Relaxed structures: MgZnF4

In MgZnF4, one Zn atom in 4 was replaced by Al or In. All runs used one cell of 24 atoms, in which the atoms and the lattice relaxed.

Al substituting for Zn in MgZnF4 (Cmmm), 1 in 4, relaxed in PBE (VASP):
{"group": "Immm", "cell": {"a": 6.669, "b": 6.742, "c": 12.67}, "sites": [["Al", "2d", 0, 0.5, 0], ["F", "4e", 0.1916, 0, 0], ["F", "4f", 0.2131, 0, 0.5], ["F", "8l", 0, 0.291, 0.3784], ["F", "8l", 0, 0.3115, 0.1051], ["F", "8m", 0.1888, 0, 0.2461], ["Mg", "4i", 0, 0, 0.1216], ["Mg", "4i", 0, 0, 0.3727], ["Zn", "2b", 0, 0.5, 0.5], ["Zn", "4j", 0, 0.5, 0.2547]]}

In substituting for Zn in MgZnF4 (Cmmm), 1 in 4, spin-polarized, relaxed in PBE (VASP):
{"group": "Immm", "cell": {"a": 6.833, "b": 6.851, "c": 12.745}, "sites": [["F", "4g", 0, 0.1768, 0], ["F", "4h", 0, 0.1878, 0.5], ["F", "8l", 0, 0.192, 0.2486], ["F", "8m", 0.1999, 0.5, 0.3778], ["F", "8m", 0.2099, 0.5, 0.1388], ["In", "2d", 0, 0.5, 0], ["Mg", "4i", 0, 0, 0.1279], ["Mg", "4i", 0, 0, 0.3726], ["Zn", "2b", 0, 0.5, 0.5], ["Zn", "4j", 0, 0.5, 0.2563]]}
